Crystal record: Sb4As2Te3Se (Cm)

Sb4As2Te3Se was modelled from Sb2AsS2 (C2/m) by replacing S by Te, then replacing 25% of the Te by Se in an ordered pattern.

Method
The geometry is from r2SCAN+D3(BJ) (VASP, 450 eV cutoff) under symmetry constraints. Single-point runs followed with the hybrid HSE06+D3(BJ) (VASP) and vdW-DF2 (VASP). Values from rev-vdW-DF2 (VASP) follow a separate relaxation.

Computing times, on virtual CPUs of a shared Intel Xeon server
Method | k-points | One run
r2SCAN+D3(BJ) (VASP) | 8×8×3 | 3.7 min on 4 CPUs
rev-vdW-DF2 (VASP) | 8×8×3 | 2 min on 4 CPUs
vdW-DF2 (VASP) | 8×8×3 | 4.5 min on 1 CPU
HSE06+D3(BJ) (VASP) | 8×8×4 | 56 min on 16 CPUs
One run is the wall time to compute the 10-atom cell from scratch, at fixed geometry with those k-points, plus any analysis of its bands, orbitals and charges, which differs between methods. HSE06+D3(BJ) (VASP) takes its exact exchange from every second k-point along each axis.

HSE06+D3(BJ) tends to make a metal's bands too wide and its moments too large, so a GGA is often nearer to measurement. vdW-DF2 is the second nonlocal van der Waals functional, made for molecules. The density of states is a broadened average over interpolated bands, and can be 20% or more from the value at the Fermi level itself.

Structure
Monoclinic, Cm (No. 8), with a = 11.663 Å, b = 4.136 Å, c = 13.393 Å, β = 114.3°
Se 2a (0.5142, 0, 0.7245)
Te 2a (0.4968, 0, 0.2797), 2a (0.6669, 0, 0.0785), 2a (0.3303, 0, 0.9075)
As 2a (0.1072, 0, 0.5159), 2a (0.8891, 0, 0.4956)
Sb 2a (0.2993, 0, 0.3501), 2a (0.6986, 0, 0.6613), 2a (0.9162, 0, 0.0998), 2a (0.0814, 0, 0.8872)

Stability
Its r2SCAN+D3(BJ) energy of mixing from Sb2AsTe2 and Sb2AsSe2 in the C2/m structure is +9 meV/atom.

Properties
Method | Formation energy (eV/atom) | Volume per atom (Å³) | Density of states within 0.4 eV of E_F (states/eV per atom)
r2SCAN+D3(BJ) | −0.078 | 29.43 | 0.16
HSE06+D3(BJ) | n/a | n/a | 0.11
rev-vdW-DF2 | −0.068 | 29.00 | 0.27
vdW-DF2 | n/a | n/a | 0.21

It has no band gap in r2SCAN+D3(BJ), and the states at the Fermi level are mainly Te p and Sb p. It has none in HSE06+D3(BJ) either.